Orthorhombic Ca4Bi6O13 from first principles

The starting structure is Materials Project mp-1227621.

Structure relaxed by HSE06 in our DFT code. Relaxed separately: r2SCAN (our DFT code) and the machine-learned potential MACE-MPA-0+D3(BJ).

Computing times, on virtual CPUs of a shared AMD EPYC server
Method | k-points | One run
HSE06 (our DFT code) | 3×3×3 | 2 min on 2 CPUs
r2SCAN (our DFT code) | 4×3×4 | 1.9 min on 1 CPU
r2SCAN+D3(BJ) (VASP) | 4×3×4 | not given
TASK (VASP) | 4×3×4 | not given
DD-r2SCANH (VASP) | 2×2×2 | not given
MACE-MPA-0+D3(BJ) | n/a | under 1 s on 1 CPU
One run is the wall time to compute the 23-atom cell from scratch, at fixed geometry with those k-points, plus any analysis of its bands, orbitals and charges, which differs between methods. One run of DD-r2SCANH (VASP) leaves out the run for its permittivity. Semilocal runs correct the energies, forces and stresses of HSE06 (our DFT code) for a coarse k-mesh, and a single run's time leaves them out.

Spin-orbit coupling is left out of the properties listed below, though the crystal holds Bi. The HSE06 k-mesh is coarse, which can put its gap about 0.05 eV off.

Band gap (eV): HSE06 gives 2.97, r2SCAN gives 2.28
Formation energy (eV/atom): HSE06 gives −1.803, r2SCAN gives −1.987, MACE-MPA-0+D3(BJ) gives −2.089
Volume per atom (Å³): HSE06 gives 16.37, r2SCAN gives 16.30, MACE-MPA-0+D3(BJ) gives 16.11
Bulk modulus (GPa): MACE-MPA-0+D3(BJ) gives 63

The measured lattice constant c is 5.937 Å (Parise et al., 1990; one of 2 reports), while HSE06 gives 5.932 Å. The measured lattice constant a is 7.206 Å (Parise et al., 1990; one of 2 reports), while HSE06 gives 7.240 Å. The measured lattice constant b is 17.356 Å (Parise et al., 1990; one of 2 reports), while HSE06 gives 17.537 Å. The measured volume per atom is 16.14 Å³ (Parise et al., 1990; one of 2 reports), while HSE06 gives 16.37 Å³.

At 0 K, HSE06 finds no imaginary vibration at the zone centre.

data_Ca4Bi6O13
_symmetry_space_group_name_H-M 'Amm2'
_symmetry_Int_Tables_number 38
_cell_length_a 7.24
_cell_length_b 17.537
_cell_length_c 5.932
_cell_angle_alpha 90
_cell_angle_beta 90
_cell_angle_gamma 90
loop_
_atom_site_label
_atom_site_fract_x
_atom_site_fract_y
_atom_site_fract_z
O1 0 0 0.6288
O2 0 0.2158 0.0662
O3 0.5 0.2201 0.0798
O4 0.2406 0.1544 0.4263
O5 0.2721 0.411 0.4452
Ca1 0.2467 0.2856 0.2839
Bi1 0 0.113 0.2376
Bi2 0.5 0.1144 0.2249
Bi3 0.2722 0 0.7174